Computed properties of Ca8BiSbTe4Br2 (C222)

This crystal was derived from Ca4BiTe2Br (I4/mmm) by rearranging the Te and Bi atoms into a pattern of space group Cccm, then replacing 50% of the Bi by Sb in an ordered pattern.

How was it computed?
VASP relaxed the cell in r2SCAN, with PBE PAW potentials (Ca_sv, Br, Sb, Te, Bi_d), a 450 eV cutoff, Gaussian smearing of 0.02 eV. That geometry also served for the hybrid HSE06 (VASP).

Computing times, on virtual CPUs of a shared Intel Xeon server
Method | k-points | One run
r2SCAN (VASP) | 4×4×3 | 3.7 min on 4 CPUs
TM (VASP) | 4×4×3 | 23 min on 4 CPUs
r2SCAN+D4 (VASP) | 4×4×3 | 9.9 min on 2 CPUs
sX-LDA (VASP) | 2×2×2 | 5 min on 16 CPUs
HSE06 (VASP) | 2×2×2 | 3.9 min on 16 CPUs
One run is the wall time to compute the 16-atom cell from scratch, at fixed geometry with those k-points, plus any analysis of its bands, orbitals and charges, which differs between methods. Semilocal runs correct the energies, forces and stresses of HSE06 (VASP) for a coarse k-mesh, and a single run's time leaves them out.

Spin-orbit coupling is left out of the properties listed below, though the crystal holds Bi, Sb and Te. The formation energy's elemental references include the Br2 molecule. Optical values are for the mean permittivity over polarisations, from direct transitions, broadened by 0.1 eV or more, and lack excitons, local fields and phonons. They have a k-mesh of their own (6×6×4), which can leave them a few per cent off. For HSE06 they come from the transitions of r2SCAN, all moved by the difference between the direct gaps, which can jump by a few tenths of an eV where that gap changes its k-point or its bands. The onset of absorption is not the band gap. In tests on known crystals, it was typically 23% too low in PBEsol and 8% too low in r2SCAN, but 9% too high with the hybrid HSE06. The HSE06 k-mesh is coarse, which can put its gap about 0.05 eV off.

Where are the atoms?
{"space_group": "C222 (No. 21)", "abc_angstrom": [9.008, 12.652, 9.024], "angles": [90, 90, 90], "sites": [["Ca", "4h", 0, 0.2461, 0.5], ["Ca", "4g", 0, 0.2434, 0], ["Ca", "8l", 0.2414, 0.0027, 0.7521], ["Br", "4k", 0.25, 0.25, 0.2488], ["Te", "2c", 0, 0.5, 0.5], ["Sb", "2a", 0, 0, 0], ["Bi", "2d", 0, 0, 0.5], ["Te", "2b", 0, 0.5, 0], ["Te", "4k", 0.25, 0.75, 0.2496]]}

What does the calculation predict?
Band gap (eV): r2SCAN gives 0.83, HSE06 gives 1.18
Formation energy (eV/atom): r2SCAN gives −1.755
Volume per atom (Å³): r2SCAN gives 32.14
Onset of strong absorption (10 per μm), in eV: r2SCAN gives 2.34, HSE06 gives 2.63

In r2SCAN the gap is direct in this ordered cell; the valence edge is mainly Bi p and Sb p; the conduction edge is mainly Ca d. PBEsol in the program VASP disagrees on the band gap, giving 0.36 eV. WC in the program GPAW disagrees on the band gap, giving 0.40 eV.

What is known of its stability?
At 0 K, the machine-learned potential PET-MAD-S 1.6+D3(BJ) finds no imaginary vibration at the zone centre.